Tetragonal TaPt2Ni from first principles

The starting structure is a calculated one from the Alexandria database (agm003186629).

Structure relaxed by r2SCAN in our DFT code. Relaxed separately: PBEsol (our DFT code).

Computing times, on virtual CPUs of a shared AMD EPYC server
Method | k-points | One run
r2SCAN (our DFT code) | 14×14×14 | 72 s on 1 CPU
PBEsol (our DFT code) | 14×14×14 | 45 s on 1 CPU
TPSS (VASP) | 14×14×14 | not given
HSE06 (our DFT code) | 11×11×11 | 38 s on 8 CPUs
HISS (our DFT code) | 11×11×11 | 34 s on 8 CPUs
PBEsol+DMFT (w2dynamics) | 16×16×16 | not given
One run is the wall time to compute the 4-atom cell from scratch, at fixed geometry with those k-points, plus any analysis of its bands, orbitals and charges, which differs between methods. DMFT's k-points and times are for primitive cells, which can have fewer atoms, and one run covers its bands and all the iterations of its loop.

The properties listed below are for a state with no moment on Ni. The plasma energy is the unscreened one, from the bands' slopes on the Fermi surface, which was sampled on a fine grid of its own, and not on the k-mesh. It is not the plasmon's energy, which is shifted by transitions between bands. Among metals that have been measured, Drude fits to optical data mostly come within 10% of such values for simple and noble metals. They are up to about 40% lower for transition metals and their compounds, and lower still for strongly correlated ones. The mean over directions is a root mean square. Spin-orbit coupling can matter with Pt and Ta: in tests on metals with 5d elements, it lowered the plasma energy by 5% typically and 17% at most. The resistivity is only the part that phonons cause in a perfect, ordered crystal, by the Boltzmann equation with harmonic phonons and no thermal expansion. In tests, half of 74 compounds measured 1.1 to 2 times r2SCAN's value, or 1.2 to 2.1 times PBEsol's, in part from their defects. A quarter measured more, carbides often several times as much, and a few about a third less than was computed. Spin-orbit coupling is left out, and can matter with Pt or Ta: in tests with Ta, W, Re, Ir and Pt, leaving it out put the resistivity 4 to 36% low. The mean over directions is the inverse of the mean conductivity, and is near a polycrystal's value.

Formation energy (eV/atom): r2SCAN gives −0.685, PBEsol gives −0.678
Volume per atom (Å³): r2SCAN gives 14.47, PBEsol gives 14.29
Resistivity from phonons at 300 K (mean over directions), in μΩ cm: r2SCAN gives 10.1, PBEsol gives 9.5
Drude plasma energy (mean over directions), in eV: r2SCAN gives 4.59, PBEsol gives 4.57

It has no band gap in r2SCAN. It has none in HSE06 or HISS either. Dynamical mean-field theory (PBEsol+DMFT in w2dynamics; U = 8.5 eV and J = 0.93 eV on Ni d) describes the paramagnet at 600 K. Such results depend on U and J. The paramagnet is a Fermi liquid. It has a mass enhancement of 1.2 and no large unscreened d moment.

At 0 K, r2SCAN finds no imaginary vibration in a supercell of 500 atoms.

The crystal is tetragonal, I4/mmm (No. 139), with a = 3.853 Å, c = 7.799 Å. Its sites are Ni 2b (0, 0, 1/2); Ta 2a (0, 0, 0); Pt 4d (0, 1/2, 1/4).